Crystal record: Pb3ZnSSe3 (Cm)

Pb3ZnSSe3 was derived from Pb3CdSSe3 (Cm; itself made from PbSe by substitution) by replacing Cd by Zn.

We optimised the atoms and lattice with plane-wave HSE06 in our DFT code, keeping the symmetry. For comparison we relaxed it with r2SCAN (our DFT code) and the machine-learned potential MACE-MPA-0.

Computing times, on virtual CPUs of a shared AMD EPYC server
Method | k-points | One run
HSE06 (our DFT code) | 4×4×2 | 87 s on 2 CPUs
r2SCAN (our DFT code) | 6×6×3 | 1.9 min on 1 CPU
rSCAN (VASP) | 6×6×3 | not given
HISS (our DFT code) | 4×4×2 | 3.7 min on 1 CPU
MACE-MPA-0 | n/a | under 1 s on 1 CPU
One run is the wall time to compute the 8-atom cell from scratch, at fixed geometry with those k-points, plus any analysis of its bands, orbitals and charges, which differs between methods. Semilocal runs correct the energies, forces and stresses of HSE06 (our DFT code) and HISS (our DFT code) for a coarse k-mesh, and a single run's time leaves them out.

An atom moved by 0.8 Å as the cell relaxed, so its bonds may not be those that it was built with. Spin-orbit coupling is left out of the properties listed below, though the crystal holds Pb. The formation energy's elemental references include the S8 molecule. The HSE06 k-mesh is coarse, which can put its gap about 0.05 eV off.

Property | HSE06 | r2SCAN | MACE-MPA-0
Band gap (eV) | 1.64 | 1.37 | n/a
Formation energy (eV/atom) | −0.593 | −0.652 | −0.530
Volume per atom (Å³) | 28.74 | 28.50 | 29.08
Bulk modulus (GPa) | 25 | 28 | 21
Harmonic-mean hole mass (m_e) | n/a | 0.43 | n/a
Shear modulus (GPa) | 13 | 14 | 12

SG4 typically makes a semiconductor's gap 1.2 eV too narrow. SG4 in the program VASP disagrees on the band gap, giving 0.63 eV. PBEsol in our DFT code disagrees on the band gap, giving 0.73 eV.

At 0 K, PBEsol in our DFT code finds no imaginary vibration at the zone centre.

The crystal is monoclinic (Cm). Its primitive cell in extended XYZ format, in Å:
8
Lattice="7.8992 -2.0933 -0.2742 7.8992 2.0933 -0.2742 -1.7296 0 7.012" pbc="T T T"
S 8.502 0 5.682
Se 1.88 0 2.988
Se 5.441 0 0.07
Se 13.411 0 3.676
Zn 1.799 0 5.477
Pb 13.545 0 6.432
Pb 7.343 0 3.206
Pb 11.388 0 1.556

Zn has 2 S at 2.46 and 2 Se at 2.49 to 2.50 Å.